Relaxed structures: W2MoCrN4

The amount of O in W2MoCrN4 was varied, by putting it in place of one N atom (next to 3 Cr and 3 W) in cells of 32 and 8 atoms. In each cell the atoms and the lattice relaxed.

O substituting for N (next to 3 Cr and 3 W) in W2MoCrN4 (P-3m1), 6.25% O, relaxed in PBEsol (VASP) (doubtful):
{"group": "P3m1", "cell": {"a": 5.647, "c": 11.079}, "sites": [["Cr", "1b", "1/3", "2/3", 0.5015], ["Cr", "3d", 0.3603, 0.1801, 0.505], ["Mo", "1b", "1/3", "2/3", 0.9988], ["Mo", "3d", 0.3331, 0.1666, 0.0001], ["N", "1a", 0, 0, 0.1348], ["N", "1c", "2/3", "1/3", 0.6179], ["N", "1c", "2/3", "1/3", 0.8646], ["N", "3d", 0.1659, 0.3318, 0.6155], ["N", "3d", 0.1669, 0.3337, 0.8656], ["N", "3d", 0.5005, 0.0009, 0.1339], ["N", "3d", 0.5011, 0.0022, 0.3818], ["O", "1a", 0, 0, 0.3798], ["W", "1b", "1/3", "2/3", 0.2595], ["W", "1b", "1/3", "2/3", 0.7405], ["W", "3d", 0.3319, 0.166, 0.7419], ["W", "3d", 0.3377, 0.1689, 0.257]]}

O substituting for N (next to 3 Cr and 3 W) in W2MoCrN4 (P-3m1), 25% O, relaxed in PBEsol (VASP) (doubtful):
8
Lattice="2.8147 0 0 -1.4073 2.4376 0 0 0 11.4086" pbc="T T T"
N 0 1.625 1.465
W 0 0 2.819
O 0 1.625 4.223
Cr 0 0 5.964
N 1.407 0.813 7.062
W 0 0 8.521
N 1.407 0.813 9.898
Mo 0 0 11.386
